Relaxed structures: SnCu

In SnCu, one Sn atom in 16 was replaced by Mn or Ag. All runs used one cell of 32 atoms, in which the atoms and the lattice relaxed.

Mn substituting for Sn in SnCu (P63/mmc), 1 in 16, spin-polarized, relaxed in r2SCAN:
{"group": "P-6m2", "cell": {"a": 8.236, "c": 10.015}, "sites": [["Cu", "2h", "1/3", "2/3", 0.1247], ["Cu", "2h", "1/3", "2/3", 0.3726], ["Cu", "6n", 0.3327, 0.1663, 0.375], ["Cu", "6n", 0.3346, 0.1673, 0.1237], ["Mn", "1a", 0, 0, 0], ["Sn", "1b", 0, 0, 0.5], ["Sn", "2i", "2/3", "1/3", 0.2518], ["Sn", "3j", 0.0003, 0.5002, 0], ["Sn", "3k", 0.0014, 0.5007, 0.5], ["Sn", "6n", 0.1644, 0.3287, 0.2442]]}

Mn substituting for Sn in SnCu (P63/mmc), 1 in 16, spin-polarized, relaxed in PBEsol:
{"group": "P-6m2", "cell": {"a": 8.185, "c": 9.948}, "sites": [["Cu", "2h", "1/3", "2/3", 0.1249], ["Cu", "2h", "1/3", "2/3", 0.3729], ["Cu", "6n", 0.3316, 0.1658, 0.1231], ["Cu", "6n", 0.3331, 0.1666, 0.3747], ["Mn", "1a", 0, 0, 0], ["Sn", "1b", 0, 0, 0.5], ["Sn", "2i", "2/3", "1/3", 0.2498], ["Sn", "3j", 0.0002, 0.5001, 0], ["Sn", "3k", 0.0008, 0.5004, 0.5], ["Sn", "6n", 0.1643, 0.3285, 0.2443]]}

Ag substituting for Sn in SnCu (P63/mmc), 1 in 16, relaxed in r2SCAN:
{"group": "P-6m2", "cell": {"a": 8.226, "c": 10.05}, "sites": [["Ag", "1a", 0, 0, 0], ["Cu", "2h", "1/3", "2/3", 0.1245], ["Cu", "2h", "1/3", "2/3", 0.3723], ["Cu", "6n", 0.3323, 0.1661, 0.3753], ["Cu", "6n", 0.3368, 0.1684, 0.1248], ["Sn", "1b", 0, 0, 0.5], ["Sn", "2i", "2/3", "1/3", 0.2529], ["Sn", "3j", 0.5003, 0.0005, 0], ["Sn", "3k", 0.0021, 0.501, 0.5], ["Sn", "6n", 0.1647, 0.3293, 0.2449]]}

Ag substituting for Sn in SnCu (P63/mmc), 1 in 16, relaxed in PBEsol:
{"group": "P-6m2", "cell": {"a": 8.18, "c": 9.983}, "sites": [["Ag", "1a", 0, 0, 0], ["Cu", "2h", "1/3", "2/3", 0.1246], ["Cu", "2h", "1/3", "2/3", 0.3727], ["Cu", "6n", 0.3327, 0.1663, 0.3752], ["Cu", "6n", 0.3355, 0.1677, 0.1245], ["Sn", "1b", 0, 0, 0.5], ["Sn", "2i", "2/3", "1/3", 0.2516], ["Sn", "3j", 0.5003, 0.0005, 0], ["Sn", "3k", 0.0017, 0.5008, 0.5], ["Sn", "6n", 0.1646, 0.3291, 0.2451]]}

Ag substituting for Sn in SnCu (P63/mmc), 1 in 16, relaxed in HISS:
{"group": "P-6m2", "cell": {"a": 8.233, "c": 10.108}, "sites": [["Ag", "1a", 0, 0, 0], ["Cu", "2h", "1/3", "2/3", 0.1243], ["Cu", "2h", "1/3", "2/3", 0.3721], ["Cu", "6n", 0.3314, 0.1657, 0.3755], ["Cu", "6n", 0.339, 0.1695, 0.1253], ["Sn", "1b", 0, 0, 0.5], ["Sn", "2i", "2/3", "1/3", 0.2553], ["Sn", "3j", 0.5003, 0.0007, 0], ["Sn", "3k", 0.0022, 0.5011, 0.5], ["Sn", "6n", 0.1648, 0.3296, 0.245]]}

Ag substituting for Sn in SnCu (P63/mmc), 1 in 16, relaxed in HSE06:
{"group": "P-6m2", "cell": {"a": 8.266, "c": 10.137}, "sites": [["Ag", "1a", 0, 0, 0], ["Cu", "2h", "1/3", "2/3", 0.1244], ["Cu", "2h", "1/3", "2/3", 0.3722], ["Cu", "6n", 0.3319, 0.1659, 0.3754], ["Cu", "6n", 0.3378, 0.1689, 0.1251], ["Sn", "1b", 0, 0, 0.5], ["Sn", "2i", "2/3", "1/3", 0.254], ["Sn", "3j", 0.5004, 0.0008, 0], ["Sn", "3k", 0.0021, 0.501, 0.5], ["Sn", "6n", 0.1648, 0.3295, 0.2451]]}
